Relaxed structures: LiMg6InO8

Biaxial strain was applied to LiMg6InO8 in the (110) plane. Positive strain is tensile. The atoms and the rest of the lattice relaxed, so that the only stress is the imposed one.

LiMg6InO8 (P4/mmm), -0.75% biaxial strain in the (110) plane, relaxed in PBE (VASP):
{"group": "Cmmm", "cell": {"a": 6.043, "b": 6.111, "c": 8.616}, "sites": [["In", "2d", 0, 0, 0.5], ["Li", "2a", 0, 0, 0], ["Mg", "2b", 0, 0.5, 0], ["Mg", "2c", 0, 0.5, 0.5], ["Mg", "8m", 0.25, 0.25, 0.2308], ["O", "4e", 0.25, 0.25, 0], ["O", "4f", 0.25, 0.25, 0.5], ["O", "4k", 0, 0, 0.2531], ["O", "4l", 0, 0.5, 0.2538]]}

LiMg6InO8 (P4/mmm), +0.75% biaxial strain in the (110) plane, relaxed in PBE (VASP):
{"group": "Cmmm", "cell": {"a": 6.068, "b": 6.134, "c": 8.746}, "sites": [["In", "2d", 0, 0, 0.5], ["Li", "2a", 0, 0, 0], ["Mg", "2b", 0, 0.5, 0], ["Mg", "2c", 0, 0.5, 0.5], ["Mg", "8m", 0.25, 0.25, 0.2299], ["O", "4e", 0.25, 0.25, 0], ["O", "4f", 0.25, 0.25, 0.5], ["O", "4k", 0, 0, 0.2546], ["O", "4l", 0, 0.5, 0.253]]}

LiMg6InO8 (P4/mmm), +1.5% biaxial strain in the (110) plane, relaxed in PBE (VASP):
{"group": "Cmmm", "cell": {"a": 6.048, "b": 6.18, "c": 8.811}, "sites": [["In", "2d", 0, 0, 0.5], ["Li", "2a", 0, 0, 0], ["Mg", "2b", 0, 0.5, 0], ["Mg", "2c", 0, 0.5, 0.5], ["Mg", "8m", 0.25, 0.25, 0.2295], ["O", "4e", 0.25, 0.25, 0], ["O", "4f", 0.25, 0.25, 0.5], ["O", "4k", 0, 0, 0.2554], ["O", "4l", 0, 0.5, 0.2525]]}

LiMg6InO8 (P4/mmm), +1.5% biaxial strain in the (110) plane, other dimensions held, relaxed in PBE (VASP):
{"group": "Cmmm", "cell": {"a": 6.088, "b": 6.18, "c": 8.811}, "sites": [["In", "2d", 0, 0, 0.5], ["Li", "2a", 0, 0, 0], ["Mg", "2b", 0, 0.5, 0], ["Mg", "2c", 0, 0.5, 0.5], ["Mg", "8m", 0.25, 0.25, 0.2296], ["O", "4e", 0.25, 0.25, 0], ["O", "4f", 0.25, 0.25, 0.5], ["O", "4k", 0, 0, 0.2555], ["O", "4l", 0, 0.5, 0.2524]]}
